Relaxed structures: Mg3Cd3SeTe5

One point defect at a time was put into Mg3Cd3SeTe5: Cd vacancy (site 2 of 3); Te vacancy (site 1 of 5). The perfect cell has 36 atoms. Its lattice was held, and the atoms relaxed.

A neutral Cd vacancy (site 2 of 3) in Mg3Cd3SeTe5 (P3m1), 36-atom cell, spin-polarized, relaxed in PBE (GPAW):
{"group": "P31m", "cell": {"a": 7.928, "c": 22.406}, "sites": [["Cd", "1a", 0, 0, 0.0005], ["Cd", "2b", "1/3", "2/3", 0.6668], ["Cd", "2b", "1/3", "2/3", 0.9987], ["Cd", "3c", 0, 0.3194, 0.491], ["Mg", "1a", 0, 0, 0.3431], ["Mg", "2b", "1/3", "2/3", 0.3435], ["Mg", "3c", 0, 0.3314, 0.8282], ["Mg", "3c", 0, 0.3337, 0.1743], ["Se", "3c", 0, 0.333, 0.3707], ["Te", "1a", 0, 0, 0.2158], ["Te", "1a", 0, 0, 0.546], ["Te", "1a", 0, 0, 0.8741], ["Te", "2b", "1/3", "2/3", 0.2164], ["Te", "2b", "1/3", "2/3", 0.5361], ["Te", "2b", "1/3", "2/3", 0.8717], ["Te", "3c", 0, 0.3051, 0.7028], ["Te", "3c", 0, 0.3344, 0.0471]]}

A neutral Te vacancy (site 1 of 5) in Mg3Cd3SeTe5 (P3m1), 36-atom cell, relaxed in PBE (GPAW):
{"group": "P31m", "cell": {"a": 7.928, "c": 22.406}, "sites": [["Cd", "1a", 0, 0, 0.6614], ["Cd", "1a", 0, 0, 0.9527], ["Cd", "2b", "1/3", "2/3", 0.0091], ["Cd", "2b", "1/3", "2/3", 0.6716], ["Cd", "3c", 0, 0.3392, 0.4911], ["Mg", "1a", 0, 0, 0.3416], ["Mg", "2b", "1/3", "2/3", 0.3369], ["Mg", "3c", 0, 0.3139, 0.8444], ["Mg", "3c", 0, 0.3261, 0.1655], ["Se", "3c", 0, 0.3361, 0.3703], ["Te", "1a", 0, 0, 0.2152], ["Te", "1a", 0, 0, 0.5347], ["Te", "2b", "1/3", "2/3", 0.2088], ["Te", "2b", "1/3", "2/3", 0.5417], ["Te", "2b", "1/3", "2/3", 0.8781], ["Te", "3c", 0, 0.3051, 0.0379], ["Te", "3c", 0, 0.3241, 0.7166]]}
